Relaxed structures: Na2Te5

In Na2Te5, every Te atom was replaced by S or Se. Each began in the structure of Na2Te5, and the atoms and the lattice relaxed within its symmetry.

Na2S5 (C2/m), unstable to distortion according to a learned potential, relaxed in PBEsol:
{"group": "C2/m", "cell": {"a": 9.059, "b": 7.362, "c": 4.62, "beta": 113.65}, "sites": [["Na", "4i", 0.184, 0.5, 0.3503], ["S", "2a", 0, 0, 0], ["S", "8j", 0.0835, 0.2349, 0.7326]]}

Na2S5 (C2/m), unstable to distortion according to a learned potential, relaxed in HSE06:
{"group": "C2/m", "cell": {"a": 9.186, "b": 7.442, "c": 4.632, "beta": 111.03}, "sites": [["Na", "4i", 0.1818, 0.5, 0.3429], ["S", "2a", 0, 0, 0], ["S", "8j", 0.0797, 0.231, 0.7224]]}

Na2Se5 (C2/m), held on the lattice of Na2Te5, relaxed in r2SCAN:
{"group": "C2/m", "cell": {"a": 9.964, "b": 8.788, "c": 5.906, "beta": 111.96}, "sites": [["Na", "4i", 0.247, 0.5, 0.4885], ["Se", "2a", 0, 0, 0], ["Se", "8j", 0.0732, 0.2146, 0.7103]]}

Na2Se5 (C2/m), held on the lattice of Na2Te5, relaxed in PBEsol:
{"group": "C2/m", "cell": {"a": 9.966, "b": 8.538, "c": 5.852, "beta": 114.77}, "sites": [["Na", "4i", 0.2283, 0.5, 0.4349], ["Se", "2a", 0, 0, 0], ["Se", "8j", 0.0722, 0.2182, 0.7224]]}

Na2Se5 (C2/m), held on the lattice of Na2Te5, relaxed in HSE06:
{"group": "C2/m", "cell": {"a": 10.042, "b": 8.77, "c": 5.849, "beta": 112.34}, "sites": [["Na", "4i", 0.2465, 0.5, 0.4651], ["Se", "2a", 0, 0, 0], ["Se", "8j", 0.0714, 0.212, 0.7141]]}
